Relaxed structures: Sn3CuO4

One point defect at a time was put into Sn3CuO4: O vacancy (next to 2 Cu); Cu vacancy. The perfect cell has 32 atoms. Its lattice was held, and the atoms relaxed.

Sn3CuO4 (P4mm), relaxed in PBE+D3(BJ) (GPAW):
{"group": "P4mm", "cell": {"a": 3.839, "c": 8.839}, "sites": [["Cu", "1b", 0.5, 0.5, 0.0699], ["O", "2c", 0, 0.5, 0.0267], ["O", "2c", 0, 0.5, 0.4952], ["Sn", "1a", 0, 0, 0.3621], ["Sn", "1a", 0, 0, 0.899], ["Sn", "1b", 0.5, 0.5, 0.6252]]}

A neutral O vacancy (next to 2 Cu) in Sn3CuO4 (P4mm), 32-atom cell, relaxed in PBE+D3(BJ) (GPAW):
{"group": "Imm2", "cell": {"a": 7.678, "b": 7.678, "c": 17.679}, "sites": [["Cu", "4c", 0.2263, 0.5, 0.9651], ["Cu", "4c", 0.247, 0, 0.963], ["O", "2a", 0, 0, 0.2549], ["O", "2a", 0, 0, 0.4861], ["O", "2a", 0, 0, 0.7582], ["O", "2a", 0, 0, 0.994], ["O", "2b", 0, 0.5, 0.2508], ["O", "2b", 0, 0.5, 0.4801], ["O", "2b", 0, 0.5, 0.7478], ["O", "8e", 0.236, 0.2556, 0.9852], ["O", "8e", 0.2489, 0.2518, 0.7531], ["Sn", "4c", 0.246, 0, 0.6888], ["Sn", "4c", 0.2473, 0, 0.1877], ["Sn", "4d", 0, 0.2437, 0.0541], ["Sn", "4d", 0, 0.2449, 0.5458], ["Sn", "4d", 0, 0.2512, 0.3201], ["Sn", "4d", 0, 0.2562, 0.8196]]}

A neutral Cu vacancy in Sn3CuO4 (P4mm), 32-atom cell, relaxed in PBE+D3(BJ) (GPAW):
{"group": "I4mm", "cell": {"a": 7.678, "c": 17.679}, "sites": [["Cu", "2a", 0, 0, 0.2228], ["Cu", "4b", 0, 0.5, 0.2202], ["O", "8d", 0, 0.2481, 0.0012], ["O", "8d", 0, 0.2486, 0.2403], ["O", "8d", 0, 0.2514, 0.5036], ["O", "8d", 0, 0.2577, 0.7317], ["Sn", "2a", 0, 0, 0.4378], ["Sn", "2a", 0, 0, 0.9378], ["Sn", "4b", 0, 0.5, 0.4375], ["Sn", "8c", 0.2343, 0.2343, 0.7957], ["Sn", "8c", 0.2498, 0.2498, 0.07]]}
